Relaxed structures: ZnAg2Sn

In ZnAg2Sn, every Zn atom was replaced by Mn, Cu or Cd. Each began in the structure of ZnAg2Sn, and the atoms and the lattice relaxed within its symmetry.

CdAg2Sn (Fm-3m), held on the lattice of ZnAg2Sn, relaxed in PBEsol (VASP):
{"group": "Fm-3m", "cell": {"a": 6.634}, "sites": [["Ag", "8c", 0.25, 0.25, 0.25], ["Cd", "4a", 0, 0, 0], ["Sn", "4b", 0, 0, 0.5]]}
